Relaxed structures: LuOBiS2

In LuOBiS2, a fraction x of the Lu atoms was replaced by La. Every composition used one cell of 20 atoms with 4 of these sites, and the atoms and the lattice relaxed.

LuOBiS2 (P4/nmm), relaxed in r2SCAN+D3(BJ) (VASP):
{"group": "P4/nmm", "origin": 2, "cell": {"a": 3.854, "c": 13.978}, "sites": [["Bi", "2c", 0.25, 0.25, 0.361], ["Lu", "2c", 0.25, 0.25, 0.9223], ["O", "2a", 0.25, 0.75, 0], ["S", "2c", 0.25, 0.25, 0.181], ["S", "2c", 0.25, 0.25, 0.6019]]}

LuOBiS2 (P4/nmm), relaxed in rev-vdW-DF2 (VASP):
{"group": "P4/nmm", "origin": 2, "cell": {"a": 3.86, "c": 14.078}, "sites": [["Bi", "2c", 0.25, 0.25, 0.3608], ["Lu", "2c", 0.25, 0.25, 0.9227], ["O", "2a", 0.25, 0.75, 0], ["S", "2c", 0.25, 0.25, 0.18], ["S", "2c", 0.25, 0.25, 0.5975]]}

LaLu3O4Bi4S8 (I4mm), relaxed in rev-vdW-DF2 (VASP):
{"group": "I4mm", "cell": {"a": 5.529, "c": 28.12}, "sites": [["Bi", "2a", 0, 0, 0.0684], ["Bi", "2a", 0, 0, 0.5694], ["Bi", "4b", 0, 0.5, 0.4327], ["La", "2a", 0, 0, 0.7956], ["Lu", "2a", 0, 0, 0.2862], ["Lu", "4b", 0, 0.5, 0.2109], ["O", "8c", 0.2452, 0.2452, 0.2483], ["S", "2a", 0, 0, 0.1581], ["S", "2a", 0, 0, 0.4504], ["S", "2a", 0, 0, 0.6595], ["S", "2a", 0, 0, 0.949], ["S", "4b", 0, 0.5, 0.0493], ["S", "4b", 0, 0.5, 0.3422]]}

LaLuO2Bi2S4 (Imma), relaxed in rev-vdW-DF2 (VASP):
{"group": "Imma", "cell": {"a": 5.593, "b": 5.601, "c": 28.082}, "sites": [["Bi", "4e", 0, 0.25, 0.4327], ["Bi", "4e", 0, 0.25, 0.9335], ["La", "4e", 0, 0.25, 0.2039], ["Lu", "4e", 0, 0.25, 0.7133], ["O", "8g", 0.25, 0.0101, 0.75], ["S", "4e", 0, 0.25, 0.0517], ["S", "4e", 0, 0.25, 0.3425], ["S", "4e", 0, 0.25, 0.5501], ["S", "4e", 0, 0.25, 0.8437]]}

La3LuO4Bi4S8 (I4mm), relaxed in rev-vdW-DF2 (VASP):
{"group": "I4mm", "cell": {"a": 5.655, "c": 28.034}, "sites": [["Bi", "2a", 0, 0, 0.4352], ["Bi", "2a", 0, 0, 0.9344], ["Bi", "4b", 0, 0.5, 0.0665], ["La", "2a", 0, 0, 0.7037], ["La", "4b", 0, 0.5, 0.2944], ["Lu", "2a", 0, 0, 0.213], ["O", "8c", 0.2446, 0.2446, 0.2487], ["S", "2a", 0, 0, 0.05], ["S", "2a", 0, 0, 0.3451], ["S", "2a", 0, 0, 0.5519], ["S", "2a", 0, 0, 0.8438], ["S", "4b", 0, 0.5, 0.156], ["S", "4b", 0, 0.5, 0.4471]]}

LaOBiS2 (P4/nmm), relaxed in r2SCAN+D3(BJ) (VASP):
{"group": "P4/nmm", "origin": 2, "cell": {"a": 4.027, "c": 13.967}, "sites": [["Bi", "2c", 0.25, 0.25, 0.3698], ["La", "2c", 0.25, 0.25, 0.9105], ["O", "2a", 0.25, 0.75, 0], ["S", "2c", 0.25, 0.25, 0.1918], ["S", "2c", 0.25, 0.25, 0.6086]]}

LaOBiS2 (P4/nmm), relaxed in rev-vdW-DF2 (VASP):
{"group": "P4/nmm", "origin": 2, "cell": {"a": 4.039, "c": 13.989}, "sites": [["Bi", "2c", 0.25, 0.25, 0.3701], ["La", "2c", 0.25, 0.25, 0.9106], ["O", "2a", 0.25, 0.75, 0], ["S", "2c", 0.25, 0.25, 0.1903], ["S", "2c", 0.25, 0.25, 0.6058]]}
